Relaxed structures: ZrCoSi

In ZrCoSi, a fraction x of the Co atoms was replaced by Ru. Every composition used one cell of 12 atoms with 4 of these sites, and the atoms and the lattice relaxed.

ZrCoSi (Cmcm), relaxed in r2SCAN:
{"group": "Cmcm", "cell": {"a": 3.518, "b": 9.686, "c": 5.151}, "sites": [["Co", "4a", 0, 0, 0], ["Si", "4c", 0, 0.4166, 0.75], ["Zr", "4c", 0, 0.2988, 0.25]]}

ZrCoSi (started in Cmcm), relaxed in PBEsol (doubtful: it relaxed to a cell whose proportions differ from the given one's by over 8%):
{"group": "P2_1/m", "cell": {"a": 3.51, "b": 5.118, "c": 5.117, "beta": 110.05}, "sites": [["Co", "2a", 0, 0, 0], ["Si", "2e", 0.4164, 0.75, 0.8327], ["Zr", "2e", 0.2979, 0.25, 0.5959]]}

ZrCoSi (Cmcm), relaxed in r2SCAN+rVV10:
{"group": "Cmcm", "cell": {"a": 3.512, "b": 9.663, "c": 5.14}, "sites": [["Co", "4a", 0, 0, 0], ["Si", "4c", 0, 0.4166, 0.75], ["Zr", "4c", 0, 0.2987, 0.25]]}

Zr4Co3RuSi4 (P-1), relaxed in PBEsol (doubtful: it relaxed to a cell whose proportions differ from the given one's by over 8%):
{"group": "P-1", "cell": {"a": 5.145, "b": 6.293, "c": 6.293, "alpha": 112.1, "beta": 100.38, "gamma": 101.61}, "sites": [["Co", "1g", 0, 0.5, 0.5], ["Co", "2i", 0.0076, 0.7482, 0.2542], ["Ru", "1a", 0, 0, 0], ["Si", "2i", 0.1739, 0.1688, 0.4296], ["Si", "2i", 0.1774, 0.6589, 0.9182], ["Zr", "2i", 0.3954, 0.4737, 0.2261], ["Zr", "2i", 0.4012, 0.9736, 0.7256]]}

Zr4Co3RuSi4 (P-1), relaxed in r2SCAN+rVV10:
{"group": "P-1", "cell": {"a": 5.173, "b": 6.314, "c": 6.314, "alpha": 112.42, "beta": 100.25, "gamma": 101.51}, "sites": [["Co", "1g", 0, 0.5, 0.5], ["Co", "2i", 0.0076, 0.7478, 0.2544], ["Ru", "1a", 0, 0, 0], ["Si", "2i", 0.1735, 0.1684, 0.4296], ["Si", "2i", 0.1771, 0.6588, 0.9183], ["Zr", "2i", 0.3941, 0.4734, 0.2257], ["Zr", "2i", 0.3999, 0.9731, 0.7252]]}

Zr2CoRuSi2 (C2/m), relaxed in r2SCAN+rVV10:
{"group": "C2/m", "cell": {"a": 9.781, "b": 3.512, "c": 5.343, "beta": 91.37}, "sites": [["Co", "2c", 0, 0, 0.5], ["Ru", "2a", 0, 0, 0], ["Si", "4i", 0.0903, 0.5, 0.7305], ["Zr", "4i", 0.197, 0.5, 0.2457]]}

Zr4CoRu3Si4 (P-1), relaxed in PBEsol (doubtful: it relaxed to a cell whose proportions differ from the given one's by over 8%):
{"group": "P-1", "cell": {"a": 5.196, "b": 6.449, "c": 6.471, "alpha": 114.28, "beta": 100.9, "gamma": 100.0}, "sites": [["Co", "1g", 0, 0.5, 0.5], ["Ru", "1a", 0, 0, 0], ["Ru", "2i", 0.0096, 0.7648, 0.2718], ["Si", "2i", 0.1845, 0.6636, 0.9173], ["Si", "2i", 0.1966, 0.1902, 0.4197], ["Zr", "2i", 0.3872, 0.4744, 0.2193], ["Zr", "2i", 0.3896, 0.9728, 0.7247]]}

Zr4CoRu3Si4 (P-1), relaxed in r2SCAN+rVV10:
{"group": "P-1", "cell": {"a": 5.228, "b": 6.475, "c": 6.499, "alpha": 114.71, "beta": 100.7, "gamma": 99.89}, "sites": [["Co", "1g", 0, 0.5, 0.5], ["Ru", "1a", 0, 0, 0], ["Ru", "2i", 0.0099, 0.767, 0.2743], ["Si", "2i", 0.1831, 0.6624, 0.9177], ["Si", "2i", 0.1959, 0.1907, 0.4191], ["Zr", "2i", 0.3867, 0.4742, 0.2193], ["Zr", "2i", 0.3893, 0.9725, 0.7248]]}

ZrRuSi (P21/m), relaxed in r2SCAN:
{"group": "P2_1/m", "cell": {"a": 3.462, "b": 5.601, "c": 5.288, "beta": 109.1}, "sites": [["Ru", "2a", 0, 0, 0], ["Si", "2e", 0.3996, 0.75, 0.7992], ["Zr", "2e", 0.3094, 0.25, 0.619]]}

ZrRuSi (started in P21/m), relaxed in PBEsol (doubtful: it relaxed to a cell whose proportions differ from the given one's by over 8%):
{"group": "Cmcm", "cell": {"a": 3.484, "b": 9.869, "c": 5.536}, "sites": [["Ru", "4a", 0, 0, 0], ["Si", "4c", 0, 0.3998, 0.25], ["Zr", "4c", 0, 0.3091, 0.75]]}

ZrRuSi (P21/m), relaxed in r2SCAN+rVV10:
{"group": "P2_1/m", "cell": {"a": 3.454, "b": 5.588, "c": 5.276, "beta": 109.1}, "sites": [["Ru", "2a", 0, 0, 0], ["Si", "2e", 0.3994, 0.75, 0.7986], ["Zr", "2e", 0.3095, 0.25, 0.6191]]}
